Hf4Ni7Ge6 (Im-3m)

The starting structure is that of Zr4Co7Ge6 (Im-3m), with Co replaced by Ni, and Zr replaced by Hf.

Method
VASP relaxed the atoms and the lattice in PBE, with PBE PAW potentials (Ni_pv, Ge_d, Hf_pv), a 520 eV cutoff, Gaussian smearing of 0.1 eV and 5×5×5 k-points along the computed cell's own vectors. The spins are collinear and spin–orbit coupling is left out, so no moment has an orbital part. An atom's moment is the part within a sphere round it, so the atoms' moments needn't add up to the cell's.

Computing times, on virtual CPUs of a shared server
Method | k-points | Work | Runs | Total CPU time
PBE (VASP) | 5×5×5 | 1 cell of 17 atoms, relaxed | 4 | 2.6 h
A total includes any relaxation, mostly from another method's geometry, and further runs for band edges, spin states, other properties or references, whose cells and meshes can differ.

The PBE formation energy is against the pure elements, each relaxed by the same method, and has no fitted corrections. In a test on known compounds, such values lay typically 0.05 eV per atom from measured enthalpies, and over 0.18 in one case of ten. It doesn't show whether the crystal is stable against other compounds.

Results
Property | Method and value
Net spin moment of the 17-atom cell | PBE gives 0.03 μB
Formation energy | PBE gives −0.577 eV/atom
Volume | PBE gives 14.50 Å³ per atom

In PBE the state given has no atom with a moment of 0.1 μB or more, and no gap or one of under 0.1 eV. Its spins started with sizes of 1.5 μB on Ni. The crystal was first relaxed from a start with parallel spins, and two other patterns of signs were then tried at that geometry. Both ended with much the same moments as the first. An order that wasn't tried may lie lower. The relaxation kept the symmetry of the atoms and their starting spins. Any distortions of under 0.02 Å were then averaged out.

Structure
The crystal is cubic (Im-3m). Its 17-atom cell in extended XYZ format, in Å:
17
Lattice="-3.9502 3.9502 3.9502 3.9502 -3.9502 3.9502 3.9502 3.9502 -3.9502" pbc="T T T"
Ni 0 0 0
Ni 0 3.95 1.975
Ni 1.975 3.95 0
Ni 1.975 0 3.95
Ni 3.95 1.975 0
Ni 0 1.975 3.95
Ni 3.95 0 1.975
Ge 0 2.485 0
Ge 0 0 5.416
Ge 0 5.416 0
Ge 5.416 0 0
Ge 0 0 2.485
Ge 2.485 0 0
Hf 1.975 -1.975 1.975
Hf -1.975 1.975 1.975
Hf 1.975 1.975 1.975
Hf 1.975 1.975 -1.975

Spin moments in μB, in the same order of atoms:
PBE: 0.00 0.00 0.00 0.00 0.00 0.00 0.00 0.00 0.00 0.00 0.00 0.00 0.00 0.00 0.00 0.00 0.00